Relaxed structures: SrCo2GeP

In SrCo2GeP, one Ge atom in 5 was replaced by Zn or Pb. All runs used one cell of 25 atoms, in which the atoms and the lattice relaxed.

SrCo2GeP (I4mm), relaxed in HSE06:
{"group": "I4mm", "cell": {"a": 3.785, "c": 11.729}, "sites": [["Co", "4b", 0, 0.5, 0.2661], ["Ge", "2a", 0, 0, 0.6537], ["P", "2a", 0, 0, 0.3543], ["Sr", "2a", 0, 0, 0.9992]]}

Zn substituting for Ge in SrCo2GeP (I4mm), 1 in 5, relaxed in r2SCAN:
{"group": "I4", "cell": {"a": 8.519, "c": 11.67}, "sites": [["Co", "4b", 0, 0.5, 0.0647], ["Co", "8c", 0.0976, 0.8015, 0.0687], ["Co", "8c", 0.1008, 0.7987, 0.5646], ["Ge", "8c", 0.1012, 0.2982, 0.9539], ["P", "2a", 0, 0, 0.1652], ["P", "8c", 0.0993, 0.2984, 0.6533], ["Sr", "2a", 0, 0, 0.7993], ["Sr", "8c", 0.102, 0.3044, 0.2996], ["Zn", "2a", 0, 0, 0.4429]]}

Zn substituting for Ge in SrCo2GeP (I4mm), 1 in 5, relaxed in PBEsol:
{"group": "I4", "cell": {"a": 8.52, "c": 11.203}, "sites": [["Co", "4b", 0, 0.5, 0.0648], ["Co", "8c", 0.0974, 0.8019, 0.0692], ["Co", "8c", 0.1, 0.8, 0.5642], ["Ge", "8c", 0.1016, 0.2981, 0.9501], ["P", "2a", 0, 0, 0.1715], ["P", "8c", 0.0997, 0.2984, 0.6568], ["Sr", "2a", 0, 0, 0.8], ["Sr", "8c", 0.102, 0.305, 0.3006], ["Zn", "2a", 0, 0, 0.4332]]}

Zn substituting for Ge in SrCo2GeP (I4mm), 1 in 5, relaxed in HSE06:
{"group": "I4", "cell": {"a": 8.561, "c": 11.325}, "sites": [["Co", "4b", 0, 0.5, 0.0653], ["Co", "8c", 0.0976, 0.8014, 0.0685], ["Co", "8c", 0.1015, 0.797, 0.5664], ["Ge", "8c", 0.1014, 0.2986, 0.9534], ["P", "2a", 0, 0, 0.1647], ["P", "8c", 0.0997, 0.2987, 0.6527], ["Sr", "2a", 0, 0, 0.799], ["Sr", "8c", 0.1016, 0.3041, 0.2994], ["Zn", "2a", 0, 0, 0.4417]]}

Pb substituting for Ge in SrCo2GeP (I4mm), 1 in 5, relaxed in r2SCAN:
{"group": "I4", "cell": {"a": 8.468, "c": 12.286}, "sites": [["Co", "4b", 0, 0.5, 0.0337], ["Co", "8c", 0.099, 0.1996, 0.5341], ["Co", "8c", 0.1018, 0.2042, 0.0276], ["Ge", "8c", 0.1021, 0.699, 0.6439], ["P", "2a", 0, 0, 0.4472], ["P", "8c", 0.1015, 0.6982, 0.9453], ["Pb", "2a", 0, 0, 0.1639], ["Sr", "2a", 0, 0, 0.7983], ["Sr", "8c", 0.1043, 0.6905, 0.3056]]}

Pb substituting for Ge in SrCo2GeP (I4mm), 1 in 5, relaxed in PBEsol:
{"group": "I4", "cell": {"a": 8.445, "c": 11.962}, "sites": [["Co", "4b", 0, 0.5, 0.0338], ["Co", "8c", 0.0988, 0.1997, 0.534], ["Co", "8c", 0.1016, 0.2037, 0.0273], ["Ge", "8c", 0.1026, 0.699, 0.6469], ["P", "2a", 0, 0, 0.4443], ["P", "8c", 0.1017, 0.698, 0.9427], ["Pb", "2a", 0, 0, 0.1676], ["Sr", "2a", 0, 0, 0.7984], ["Sr", "8c", 0.1044, 0.6898, 0.3052]]}

Pb substituting for Ge in SrCo2GeP (I4mm), 1 in 5, relaxed in HSE06:
{"group": "I4", "cell": {"a": 8.496, "c": 11.999}, "sites": [["Co", "4b", 0, 0.5, 0.0668], ["Co", "8c", 0.0988, 0.8007, 0.0669], ["Co", "8c", 0.1015, 0.7965, 0.5729], ["Ge", "8c", 0.1025, 0.3009, 0.9569], ["P", "2a", 0, 0, 0.1527], ["P", "8c", 0.1016, 0.3018, 0.6528], ["Pb", "2a", 0, 0, 0.4343], ["Sr", "2a", 0, 0, 0.8013], ["Sr", "8c", 0.1047, 0.3103, 0.2943]]}
